Relaxed structures: CdSe

The outermost plane of Se on both faces of a (110) film of CdSe was replaced by S or Te. The film has 8 atoms in its cell. They relaxed, at the in-plane lattice that an earlier step gave it.

A (110) film of CdSe, about 9 Å thick, relaxed in PBEsol (VASP):
8
Lattice="6.0902 0 0 0 4.3064 0 0 0 19.4417" pbc="T T F"
Se 4.529 0 6.269
Cd 3.347 2.153 7.07
Cd 5.961 0 8.445
Se 1.389 2.153 8.763
Se 4.434 0 10.679
Cd 2.916 2.153 10.997
Cd 0.302 0 12.372
Se 1.484 2.153 13.173

A (110) film of CdSe, about 9 Å thick, with S for the outermost Se, relaxed in PBEsol (VASP):
8
Lattice="6.0902 0 0 0 4.3064 0 0 0 19.9038" pbc="T T F"
S 4.473 0 6.691
Cd 3.411 2.153 7.322
Cd 5.954 0 8.702
Se 1.388 2.153 8.957
Se 4.433 0 10.946
Cd 2.909 2.153 11.202
Cd 0.365 0 12.582
S 1.428 2.153 13.213

A (110) film of CdSe, about 9 Å thick, with Te for the outermost Se, relaxed in PBEsol (VASP):
8
Lattice="6.0902 0 0 0 4.3064 0 0 0 19.9038" pbc="T T F"
Te 4.596 0 6.244
Cd 3.255 2.153 7.266
Cd 5.98 0 8.643
Se 1.395 2.153 9.042
Se 4.44 0 10.862
Cd 2.935 2.153 11.261
Cd 0.21 0 12.638
Te 1.551 2.153 13.659
